Computed properties of Ba2SnO2S2 (P21/m)

Ba2SnO2S2 was derived from Ba2GeO2S2 (P21/m) by replacing Ge by Sn.

VASP relaxed the cell in r2SCAN, with PBE PAW potentials (O, S, Sn_d, Ba_sv_GW), a 520 eV cutoff, Gaussian smearing of 0.02 eV. That geometry also served for G0W0@r2SCAN (VASP). A copy was also relaxed with PBEsol (VASP).

Computing times, on virtual CPUs of a shared Intel Xeon server
Method | k-points | One run
r2SCAN (VASP) | 4×4×3 | 3.8 min on 6 CPUs
PBEsol (VASP) | 4×4×3 | 5.5 min on 2 CPUs
mBJ (VASP) | 4×4×3 | 9.3 min on 2 CPUs
HSE06 (VASP) | 2×2×2 | 3.9 min on 12 CPUs
G0W0@r2SCAN (VASP) | 3×2×2 | 53 min on 16 CPUs
evGW0@r2SCAN (VASP) | 2×2×1 | 14 min on 16 CPUs
One run is the wall time to compute the 14-atom cell from scratch, at fixed geometry with those k-points, plus any analysis of its bands, orbitals and charges, which differs between methods.

The G0W0@r2SCAN k-mesh misses a band edge, which was reached by a step of 0.10 eV along the r2SCAN bands. The formation energy's elemental references include the S8 molecule.

data_Ba2SnO2S2
_symmetry_space_group_name_H-M 'P21/m'
_symmetry_Int_Tables_number 11
_cell_length_a 6.882
_cell_length_b 6.303
_cell_length_c 7.992
_cell_angle_alpha 90
_cell_angle_beta 106.96
_cell_angle_gamma 90
loop_
_atom_site_label
_atom_site_fract_x
_atom_site_fract_y
_atom_site_fract_z
O1 0.0558 0.0146 0.7663
S1 0.4013 0.25 0.5824
S2 0.4118 0.25 0.1168
Sn1 0.2578 0.25 0.8132
Ba1 0.1807 0.75 0.0439
Ba2 0.1879 0.75 0.5478

At 0 K, the machine-learned potential MACE-MPA-0 finds no imaginary vibration in a supercell of 56 atoms.

Property | Method and value
Band gap (eV) | r2SCAN gives 2.74, G0W0@r2SCAN gives 4.10, PBEsol gives 2.07
Formation energy (eV/atom) | r2SCAN gives −2.089, PBEsol gives −1.909
Volume per atom (Å³) | r2SCAN gives 23.68, PBEsol gives 22.70
Harmonic-mean electron mass (m_e) | r2SCAN gives 0.520, PBEsol gives 0.495

In r2SCAN the gap is indirect; the valence edge is mainly S p. The self-consistent evGW0@r2SCAN in the program VASP gives a band gap of 4.13 eV.